Relaxed structures: PbRuAs2

In PbRuAs2, every Pb atom was replaced by Cd, Sn or Hg. Each began in the structure of PbRuAs2, and the atoms and the lattice relaxed within its symmetry.

HgRuAs2 (R3m), held on the lattice of PbRuAs2, relaxed in PBEsol (GPAW):
{"group": "R3m", "cell": {"a": 4.05, "c": 21.01}, "sites": [["As", "3a", 0, 0, 0.1376], ["As", "3a", 0, 0, 0.6072], ["Hg", "3a", 0, 0, 0.008], ["Ru", "3a", 0, 0, 0.4972]]}
